Relaxed structures: Sc2YN3

Biaxial strain was applied to Sc2YN3 in the (001) plane. Positive strain is tensile. The atoms and the rest of the lattice relaxed, so that the only stress is the imposed one.

Sc2YN3 (I4/mmm), -0.8% biaxial strain in the (001) plane, relaxed in PBEsol (VASP):
{"group": "I4/mmm", "cell": {"a": 3.248, "c": 13.847}, "sites": [["N", "2b", 0, 0, 0.5], ["N", "4e", 0, 0, 0.1721], ["Sc", "4e", 0, 0, 0.3291], ["Y", "2a", 0, 0, 0]]}

Sc2YN3 (I4/mmm), +0.8% biaxial strain in the (001) plane, relaxed in PBEsol (VASP):
{"group": "I4/mmm", "cell": {"a": 3.3, "c": 13.741}, "sites": [["N", "2b", 0, 0, 0.5], ["N", "4e", 0, 0, 0.1723], ["Sc", "4e", 0, 0, 0.3292], ["Y", "2a", 0, 0, 0]]}

Sc2YN3 (I4/mmm), +1.6% biaxial strain in the (001) plane, relaxed in PBEsol (VASP):
{"group": "I4/mmm", "cell": {"a": 3.326, "c": 13.69}, "sites": [["N", "2b", 0, 0, 0.5], ["N", "4e", 0, 0, 0.1724], ["Sc", "4e", 0, 0, 0.3293], ["Y", "2a", 0, 0, 0]]}

Sc2YN3 (I4/mmm), +1.6% biaxial strain in the (001) plane, other dimensions held, relaxed in PBEsol (VASP):
{"group": "I4/mmm", "cell": {"a": 3.326, "c": 13.793}, "sites": [["N", "2b", 0, 0, 0.5], ["N", "4e", 0, 0, 0.1725], ["Sc", "4e", 0, 0, 0.329], ["Y", "2a", 0, 0, 0]]}
